ZrPbO4 (I41/a)

ZrPbO4 was modelled from ZrGeO4 (I41/a) by replacing Ge by Pb.

Method
Structure relaxed by r2SCAN in our DFT code. Also run on that structure: the hybrid HSE06 (VASP). Relaxed separately: PBEsol (our DFT code).

Computing times, on virtual CPUs of a shared AMD EPYC server
Method | k-points | One run
r2SCAN (our DFT code) | 5×5×5 | 26 s on 1 CPU
PBEsol (our DFT code) | 5×5×5 | 15 s on 1 CPU
mBJ (VASP) | 5×5×5 | not given
MS-PBEl (VASP) | 5×5×5 | not given
HISS (our DFT code) | 3×3×3 | 44 s on 1 CPU
HSE06 (VASP) | 3×3×3 | not given
HSE06+BSE (VASP) | 5×5×5 | not given
One run is the wall time to compute the 12-atom cell from scratch, at fixed geometry with those k-points, plus any analysis of its bands, orbitals and charges, which differs between methods. Semilocal runs correct the energies, forces and stresses of HSE06 (VASP) for a coarse k-mesh, and a single run's time leaves them out. The time of a method with +BSE in its name includes its semilocal bands and screening, but not the run whose gap it borrows.

Spin-orbit coupling is left out of the properties listed below, though the crystal holds Pb. The HSE06 k-mesh is coarse, which can put its gap about 0.05 eV off.

Structure
The crystal is tetragonal (I41/a). Its primitive cell in fractional coordinates:
a, b, c = 5.209, 5.209, 6.521 Å; α, β, γ = 113.54°, 66.46°, 90°
O 0.1298 0.3769 0.1869
O 0.6202 0.3731 0.3131
O 0.9399 0.6202 0.6869
O 0.8101 0.1298 0.8131
O 0.6832 0.8101 0.1869
O 0.0668 0.9399 0.3131
O 0.3731 0.0668 0.6869
O 0.3769 0.6832 0.8131
Pb 0.25 0.25 0.5
Pb 0.5 0.5 0
Zr 0.75 0.75 0.5
Zr 0 0 0

Properties
Band gap (eV): r2SCAN gives 2.04, HSE06 gives 2.98, PBEsol gives 1.55
Formation energy (eV/atom): r2SCAN gives −2.312, PBEsol gives −2.160
Volume per atom (Å³): r2SCAN gives 12.17, PBEsol gives 12.05
Bulk modulus (GPa): PBEsol gives 171
Harmonic-mean electron mass (m_e): r2SCAN gives 0.414, HSE06 gives 0.421, PBEsol gives 0.363
Harmonic-mean hole mass (m_e): HSE06 gives 3.41, PBEsol gives 2.75

In r2SCAN the valence edge is mainly O p; the conduction edge is mainly O p and Pb s. mBJ in the program VASP disagrees on the harmonic-mean electron mass, giving 0.534 m_e. The hybrid HISS in our DFT code disagrees on the band gap, giving 3.74 eV. Excitons were added by the Bethe-Salpeter equation (HSE06+BSE, in VASP), on r2SCAN bands moved rigidly to the gap of HSE06. The equation's k-mesh and limited bands can put its refractive index 5% off, or 10% near the absorption edge. HSE06's gap is often 1 to 3 eV too narrow in a wide-gap crystal, and about 1 eV in a thin film, which puts the excitons too low by as much, and an index up to 15% too high. In HSE06+BSE, the mean refractive index at 589 nm is 2.63.

Stability
At 0 K, PBEsol finds it unstable, with imaginary vibration at the zone centre (down to 55i cm⁻¹).